Relaxed structures: Ru2AgCu3

In Ru2AgCu3, a fraction x of the Cu atoms was replaced by Ni. Every composition used one cell of 12 atoms with 6 of these sites, and the atoms and the lattice relaxed.

Ru2AgCu3 (Pm), relaxed in PBEsol:
{"group": "Pm", "cell": {"a": 2.507, "b": 4.435, "c": 7.208, "beta": 100.01}, "sites": [["Ag", "1b", 0.448, 0.5, 0.8958], ["Cu", "1a", 0.2177, 0, 0.4358], ["Cu", "1a", 0.5573, 0, 0.1148], ["Cu", "1b", 0.778, 0.5, 0.5556], ["Ru", "1a", 0.8782, 0, 0.7572], ["Ru", "1b", 0.1208, 0.5, 0.2408]]}

Ru2AgCuNi2 (Pm), spin-polarized, relaxed in PBEsol:
{"group": "Pm", "cell": {"a": 2.55, "b": 4.341, "c": 7.038, "beta": 100.42}, "sites": [["Ag", "1b", 0.4474, 0.5, 0.8949], ["Cu", "1a", 0.2187, 0, 0.4372], ["Ni", "1a", 0.5573, 0, 0.1143], ["Ni", "1b", 0.7753, 0.5, 0.5508], ["Ru", "1a", 0.8802, 0, 0.7601], ["Ru", "1b", 0.1211, 0.5, 0.2427]]}

Ru2AgNi3 (Pm), spin-polarized, relaxed in PBEsol:
{"group": "Pm", "cell": {"a": 2.552, "b": 4.259, "c": 7.065, "beta": 100.39}, "sites": [["Ag", "1b", 0.4492, 0.5, 0.8982], ["Ni", "1a", 0.2198, 0, 0.439], ["Ni", "1a", 0.5598, 0, 0.1198], ["Ni", "1b", 0.7745, 0.5, 0.5493], ["Ru", "1a", 0.8743, 0, 0.7486], ["Ru", "1b", 0.1224, 0.5, 0.245]]}
